Relaxed structures: ZrCu2In

Films of ZrCu2In with (110) faces were cut to different thicknesses. Each has the bulk's composition, and bare surfaces. The in-plane lattice was held at the bulk's, and all atoms relaxed.

ZrCu2In (Fm-3m), relaxed in r2SCAN:
{"group": "Fm-3m", "cell": {"a": 6.387}, "sites": [["Cu", "8c", 0.25, 0.25, 0.25], ["In", "4b", 0, 0, 0.5], ["Zr", "4a", 0, 0, 0]]}

ZrCu2In (Fm-3m), relaxed in r2SCAN+SOC:
{"group": "Fm-3m", "cell": {"a": 6.386}, "sites": [["Cu", "8c", 0.25, 0.25, 0.25], ["In", "4b", 0, 0, 0.5], ["Zr", "4a", 0, 0, 0]]}

The (110) surface of ZrCu2In (Fm-3m), 4.5 Å film, relaxed in r2SCAN:
8
Lattice="4.516 0 0 0 6.3866 0 0 0 15.2426" pbc="T T F"
In 2.258 0 6.242
Cu 0 1.853 6.271
Cu 0 4.534 6.271
Zr 2.258 3.193 7.047
Zr 0 0 8.196
Cu 2.258 1.34 8.972
In 0 3.193 9
Cu 2.258 5.046 8.972

The (110) surface of ZrCu2In (Fm-3m), 4.5 Å film, relaxed in PBEsol:
8
Lattice="4.4851 0 0 0 6.3429 0 0 0 15.2426" pbc="T T F"
In 2.243 0 6.254
Cu 0 1.842 6.282
Cu 0 4.501 6.282
Zr 2.243 3.171 7.047
Zr 0 0 8.196
Cu 2.243 1.33 8.96
In 0 3.171 8.988
Cu 2.243 5.013 8.96

The (110) surface of ZrCu2In (Fm-3m), 4.5 Å film, relaxed in r2SCAN+SOC:
8
Lattice="4.5154 0 0 0 6.3858 0 0 0 15.2426" pbc="T T F"
In 2.258 0 6.244
Cu 0 1.852 6.271
Cu 0 4.534 6.271
Zr 2.258 3.193 7.046
Zr 0 0 8.197
Cu 2.258 1.341 8.972
In 0 3.193 8.999
Cu 2.258 5.045 8.972

The (110) surface of ZrCu2In (Fm-3m), 6.7 Å film, relaxed in r2SCAN:
12
Lattice="4.516 0 0 0 6.3866 0 0 0 17.4851" pbc="T T F"
In 2.258 0 6.357
Cu 0 1.65 6.494
Cu 0 4.737 6.494
Zr 2.258 3.193 6.602
Zr 0 0 8.743
Cu 2.258 1.509 8.743
In 0 3.193 8.743
Cu 2.258 4.878 8.743
Zr 2.258 3.193 10.883
Cu 0 1.65 10.992
Cu 0 4.737 10.992
In 2.258 0 11.128

The (110) surface of ZrCu2In (Fm-3m), 6.7 Å film, relaxed in PBEsol:
12
Lattice="4.4851 0 0 0 6.3429 0 0 0 17.4851" pbc="T T F"
In 2.243 0 6.375
Cu 0 1.634 6.507
Cu 0 4.709 6.507
Zr 2.243 3.171 6.62
Zr 0 0 8.743
Cu 2.243 1.502 8.743
In 0 3.171 8.743
Cu 2.243 4.841 8.743
Zr 2.243 3.171 10.865
Cu 0 1.634 10.978
Cu 0 4.709 10.978
In 2.243 0 11.11

The (110) surface of ZrCu2In (Fm-3m), 6.7 Å film, relaxed in r2SCAN+SOC:
12
Lattice="4.5154 0 0 0 6.3858 0 0 0 17.4851" pbc="T T F"
In 2.258 0 6.358
Cu 0 1.649 6.493
Cu 0 4.736 6.493
Zr 2.258 3.193 6.603
Zr 0 0 8.743
Cu 2.258 1.509 8.743
In 0 3.193 8.743
Cu 2.258 4.877 8.743
Zr 2.258 3.193 10.883
Cu 0 1.649 10.992
Cu 0 4.736 10.992
In 2.258 0 11.127

The (110) surface of ZrCu2In (Fm-3m), 9.0 Å film, relaxed in r2SCAN:
16
Lattice="4.516 0 0 0 6.3866 0 0 0 19.7277" pbc="T T F"
In 2.258 0 6.312
Cu 0 1.683 6.537
Zr 2.258 3.193 6.515
Cu 0 4.703 6.537
Cu 2.258 1.58 8.653
Cu 2.258 4.807 8.653
Zr 0 0 8.753
In 0 3.193 8.801
In 2.258 0 10.926
Zr 2.258 3.193 10.975
Cu 0 1.613 11.075
Cu 0 4.773 11.075
Zr 0 0 13.213
Cu 2.258 1.51 13.191
Cu 2.258 4.876 13.191
In 0 3.193 13.415

The (110) surface of ZrCu2In (Fm-3m), 9.0 Å film, relaxed in PBEsol:
16
Lattice="4.4851 0 0 0 6.3429 0 0 0 19.7277" pbc="T T F"
In 2.243 0 6.337
Zr 2.243 3.171 6.544
Cu 0 1.668 6.554
Cu 0 4.675 6.554
Cu 2.243 1.571 8.668
Cu 2.243 4.771 8.668
Zr 0 0 8.755
In 0 3.171 8.809
In 2.243 0 10.918
Zr 2.243 3.171 10.972
Cu 0 1.6 11.06
Cu 0 4.743 11.06
Zr 0 0 13.184
Cu 2.243 1.504 13.174
Cu 2.243 4.839 13.174
In 0 3.171 13.39

The (110) surface of ZrCu2In (Fm-3m), 9.0 Å film, relaxed in r2SCAN+SOC:
16
Lattice="4.5154 0 0 0 6.3858 0 0 0 19.7277" pbc="T T F"
In 2.258 0 6.315
Cu 0 1.683 6.536
Zr 2.258 3.193 6.516
Cu 0 4.703 6.536
Cu 2.258 1.581 8.655
Cu 2.258 4.805 8.655
Zr 0 0 8.751
In 0 3.193 8.801
In 2.258 0 10.927
Zr 2.258 3.193 10.976
Cu 0 1.612 11.073
Cu 0 4.773 11.073
Zr 0 0 13.212
Cu 2.258 1.51 13.192
Cu 2.258 4.876 13.192
In 0 3.193 13.412
